Relaxed structures: La3Se4

In La3Se4, one La atom in 12 was replaced by Zr or Ba. All runs used one cell of 28 atoms, in which the atoms and the lattice relaxed.

La3Se4 (I-43d), relaxed in r2SCAN (our DFT code):
{"group": "I-43d", "cell": {"a": 9.106}, "sites": [["La", "12a", 0, 0.25, 0.375], ["Se", "16c", 0.0745, 0.0745, 0.0745]]}

La3Se4 (I-43d), relaxed in PBEsol (our DFT code):
{"group": "I-43d", "cell": {"a": 8.949}, "sites": [["La", "12a", 0, 0.25, 0.375], ["Se", "16c", 0.0768, 0.0768, 0.0768]]}

La3Se4 (I-43d), relaxed in N12 (VASP):
{"group": "I-43d", "cell": {"a": 8.988}, "sites": [["La", "12a", 0, 0.25, 0.375], ["Se", "16c", 0.0759, 0.0759, 0.0759]]}

La3Se4 (I-43d), relaxed in r2SCAN+SOC (our DFT code):
{"group": "I-43d", "cell": {"a": 9.105}, "sites": [["La", "12a", 0, 0.25, 0.375], ["Se", "16c", 0.0745, 0.0745, 0.0745]]}

La3Se4 (I-43d), relaxed in HSE06 (our DFT code):
{"group": "I-43d", "cell": {"a": 9.056}, "sites": [["La", "12a", 0, 0.25, 0.375], ["Se", "16c", 0.0751, 0.0751, 0.0751]]}

La3Se4 (I-43d), relaxed in LDA (CP2K):
{"group": "I-43d", "cell": {"a": 8.914}, "sites": [["La", "12a", 0, 0.25, 0.375], ["Se", "16c", 0.0766, 0.0766, 0.0766]]}

Zr substituting for La in La3Se4 (I-43d), 1 in 12, relaxed in r2SCAN (our DFT code):
28
Lattice="9.1056 -0.0366 0 0 0 -9.1385 -0.0364 9.0343 0" pbc="T T T"
Se 4.001 4.936 -8.35
Se 5.046 8.572 -8.35
Se 1.701 1.685 -7.685
Se 7.382 2.789 -7.685
Zr 4.542 2.237 -7.339
La 7.796 0 -6.899
La 1.287 4.473 -6.899
Se 7.453 6.069 -6.226
Se 1.593 7.438 -6.226
La 4.523 6.754 -5.657
Se 5.24 0.653 -5.15
Se 3.843 3.82 -5.15
La 2.302 1.11 -4.737
La 6.781 3.363 -4.737
Se 8.456 0.595 -3.981
Se 0.627 3.878 -3.981
La 9.076 6.735 -3.413
Se 6.144 6.146 -2.93
Se 2.903 7.361 -2.93
La 5.595 0.028 -2.206
La 3.488 4.445 -2.206
Se 2.866 1.557 -1.793
Se 6.217 2.916 -1.793
La 9.094 2.218 -1.248
Se 0.728 5.195 -0.685
Se 8.318 8.313 -0.685
La 6.837 5.408 -0.002
La 2.21 8.1 -0.002

Zr substituting for La in La3Se4 (I-43d), 1 in 12, relaxed in PBEsol (our DFT code):
28
Lattice="8.9156 -0.0107 0 0 0 -9.0072 -0.0107 8.8354 0" pbc="T T T"
Se 3.859 4.872 -8.227
Se 5.036 8.363 -8.227
Se 1.669 1.608 -7.572
Se 7.237 2.792 -7.572
Zr 4.453 2.2 -7.308
La 7.753 0.03 -6.796
La 1.153 4.37 -6.796
Se 7.351 5.941 -6.111
Se 1.545 7.294 -6.111
La 4.448 6.618 -5.589
Se 5.166 0.681 -5.124
Se 3.74 3.719 -5.124
La 2.25 1.094 -4.624
La 6.656 3.306 -4.624
Se 8.242 0.641 -3.873
Se 0.664 3.759 -3.873
La 8.905 6.612 -3.358
Se 6.01 5.985 -2.944
Se 2.885 7.25 -2.944
La 5.492 0.044 -2.206
La 3.414 4.356 -2.206
Se 2.841 1.5 -1.693
Se 6.065 2.899 -1.693
La 8.911 2.195 -1.217
Se 0.724 5.104 -0.698
Se 8.171 8.131 -0.698
La 6.667 5.411 -0.013
La 2.228 7.824 -0.013

Zr substituting for La in La3Se4 (I-43d), 1 in 12, relaxed in N12 (VASP):
28
Lattice="8.9462 -0.0053 0 0 0 -9.0371 -0.0053 8.8742 0" pbc="T T T"
Se 3.893 4.882 -8.257
Se 5.041 8.417 -8.257
Se 1.684 1.625 -7.588
Se 7.255 2.8 -7.588
Zr 4.47 2.212 -7.311
La 7.756 0.036 -6.825
La 1.183 4.389 -6.825
Se 7.369 5.977 -6.14
Se 1.565 7.322 -6.14
La 4.467 6.649 -5.601
Se 5.17 0.683 -5.137
Se 3.769 3.742 -5.137
La 2.252 1.098 -4.642
La 6.687 3.327 -4.642
Se 8.276 0.639 -3.898
Se 0.664 3.786 -3.898
La 8.94 6.647 -3.371
Se 6.041 6.024 -2.941
Se 2.893 7.275 -2.941
La 5.518 0.049 -2.212
La 3.421 4.375 -2.212
Se 2.843 1.519 -1.716
Se 6.096 2.905 -1.716
La 8.943 2.21 -1.226
Se 0.719 5.115 -0.695
Se 8.215 8.184 -0.695
La 6.693 5.417 -0.007
La 2.241 7.882 -0.007

Zr substituting for La in La3Se4 (I-43d), 1 in 12, relaxed in r2SCAN+SOC (our DFT code):
28
Lattice="9.1087 -0.0384 0 0 0 -9.1366 -0.0382 9.0371 0" pbc="T T T"
Se 4.003 4.936 -8.347
Se 5.044 8.574 -8.347
Se 1.7 1.686 -7.685
Se 7.385 2.787 -7.685
Zr 4.543 2.236 -7.336
La 7.794 -0.001 -6.897
La 1.291 4.473 -6.897
Se 7.454 6.071 -6.226
Se 1.593 7.439 -6.226
La 4.524 6.755 -5.655
Se 5.241 0.652 -5.146
Se 3.844 3.821 -5.146
La 2.305 1.11 -4.739
La 6.781 3.363 -4.739
Se 8.461 0.593 -3.982
Se 0.624 3.88 -3.982
La 9.078 6.736 -3.413
Se 6.145 6.149 -2.927
Se 2.902 7.361 -2.927
La 5.595 0.027 -2.204
La 3.49 4.446 -2.204
Se 2.866 1.558 -1.794
Se 6.219 2.915 -1.794
La 9.097 2.217 -1.249
Se 0.728 5.196 -0.685
Se 8.319 8.314 -0.685
La 6.839 5.403 -0.001
La 2.209 8.107 -0.001

Zr substituting for La in La3Se4 (I-43d), 1 in 12, relaxed in HSE06 (our DFT code):
28
Lattice="9.0784 -0.0482 0 0 0 -9.0761 -0.0479 9.0165 0" pbc="T T T"
La 6.828 5.355 -9.068
La 2.174 8.115 -9.068
Se 4.003 4.926 -8.284
Se 4.999 8.543 -8.284
Se 1.682 1.694 -7.649
Se 7.368 2.758 -7.649
Zr 4.525 2.226 -7.292
La 7.718 -0.009 -6.847
La 1.333 4.461 -6.847
Se 7.428 6.045 -6.174
Se 1.574 7.425 -6.174
La 4.501 6.735 -5.618
Se 5.213 0.648 -5.108
Se 3.837 3.804 -5.108
La 2.296 1.099 -4.724
La 6.754 3.354 -4.724
Se 8.422 0.588 -3.957
Se 0.628 3.865 -3.957
La 9.04 6.71 -3.401
Se 6.112 6.13 -2.899
Se 2.89 7.339 -2.899
La 5.578 0.022 -2.184
La 3.473 4.431 -2.184
Se 2.86 1.55 -1.786
Se 6.19 2.902 -1.786
La 9.064 2.202 -1.244
Se 0.735 5.194 -0.683
Se 8.267 8.275 -0.683

Zr substituting for La in La3Se4 (I-43d), 1 in 12, relaxed in LDA (CP2K):
28
Lattice="8.888 -0.0237 0 0 0 -8.9797 -0.0237 8.7902 0" pbc="T T T"
Se 3.84 4.819 -8.198
Se 5.008 8.336 -8.198
Se 1.673 1.604 -7.553
Se 7.199 2.76 -7.553
Zr 4.436 2.182 -7.282
La 7.75 0.015 -6.767
La 1.122 4.349 -6.767
Se 7.314 5.902 -6.098
Se 1.535 7.252 -6.098
La 4.424 6.577 -5.58
Se 5.158 0.672 -5.105
Se 3.714 3.692 -5.105
La 2.246 1.08 -4.609
La 6.626 3.285 -4.609
Se 8.219 0.62 -3.865
Se 0.653 3.744 -3.865
La 8.868 6.565 -3.334
Se 5.983 5.948 -2.941
Se 2.865 7.207 -2.941
La 5.46 0.034 -2.189
La 3.412 4.331 -2.189
Se 2.824 1.488 -1.69
Se 6.048 2.876 -1.69
La 8.88 2.17 -1.226
Se 0.72 5.079 -0.691
Se 8.128 8.075 -0.691
La 6.642 5.374 -0.021
La 2.206 7.781 -0.021

Ba substituting for La in La3Se4 (I-43d), 1 in 12, relaxed in r2SCAN (our DFT code):
{"group": "P-4", "cell": {"a": 9.164, "c": 9.141}, "sites": [["Ba", "1c", 0.5, 0.5, 0], ["La", "1b", 0, 0, 0.5], ["La", "2g", 0, 0.5, 0.2473], ["La", "4h", 0.1243, 0.7505, 0.8758], ["La", "4h", 0.2486, 0.3737, 0.6281], ["Se", "4h", 0.0723, 0.6764, 0.5519], ["Se", "4h", 0.0737, 0.8244, 0.2006], ["Se", "4h", 0.1661, 0.4208, 0.9488], ["Se", "4h", 0.3197, 0.425, 0.3089]]}

Ba substituting for La in La3Se4 (I-43d), 1 in 12, relaxed in PBEsol (our DFT code):
{"group": "P-4", "cell": {"a": 9.004, "c": 8.987}, "sites": [["Ba", "1c", 0.5, 0.5, 0], ["La", "1b", 0, 0, 0.5], ["La", "2g", 0, 0.5, 0.2487], ["La", "4h", 0.1254, 0.751, 0.8753], ["La", "4h", 0.2488, 0.3744, 0.6284], ["Se", "4h", 0.0749, 0.6738, 0.5491], ["Se", "4h", 0.0766, 0.827, 0.2026], ["Se", "4h", 0.1641, 0.4195, 0.9516], ["Se", "4h", 0.3223, 0.422, 0.3066]]}

Ba substituting for La in La3Se4 (I-43d), 1 in 12, relaxed in N12 (VASP):
{"group": "P-4", "cell": {"a": 9.051, "c": 9.019}, "sites": [["Ba", "1c", 0.5, 0.5, 0], ["La", "1b", 0, 0, 0.5], ["La", "2g", 0, 0.5, 0.2482], ["La", "4h", 0.1256, 0.7506, 0.8751], ["La", "4h", 0.2489, 0.3723, 0.6274], ["Se", "4h", 0.0737, 0.6747, 0.5498], ["Se", "4h", 0.075, 0.8262, 0.2013], ["Se", "4h", 0.1648, 0.42, 0.9497], ["Se", "4h", 0.3212, 0.4231, 0.3074]]}

Ba substituting for La in La3Se4 (I-43d), 1 in 12, relaxed in r2SCAN+SOC (our DFT code):
{"group": "P-4", "cell": {"a": 9.165, "c": 9.137}, "sites": [["Ba", "1c", 0.5, 0.5, 0], ["La", "1b", 0, 0, 0.5], ["La", "2g", 0, 0.5, 0.247], ["La", "4h", 0.1244, 0.7505, 0.8757], ["La", "4h", 0.2485, 0.3731, 0.628], ["Se", "4h", 0.0722, 0.6763, 0.5517], ["Se", "4h", 0.0736, 0.8245, 0.2005], ["Se", "4h", 0.1661, 0.4208, 0.9487], ["Se", "4h", 0.3198, 0.4249, 0.3089]]}

Ba substituting for La in La3Se4 (I-43d), 1 in 12, relaxed in HSE06 (our DFT code):
{"group": "P-4", "cell": {"a": 9.105, "c": 9.122}, "sites": [["Ba", "1c", 0.5, 0.5, 0], ["La", "1b", 0, 0, 0.5], ["La", "2g", 0, 0.5, 0.2452], ["La", "4h", 0.1216, 0.7519, 0.8773], ["La", "4h", 0.2475, 0.3779, 0.6288], ["Se", "4h", 0.0735, 0.6764, 0.5525], ["Se", "4h", 0.0757, 0.8241, 0.2032], ["Se", "4h", 0.1657, 0.4202, 0.9501], ["Se", "4h", 0.3196, 0.4251, 0.3089]]}
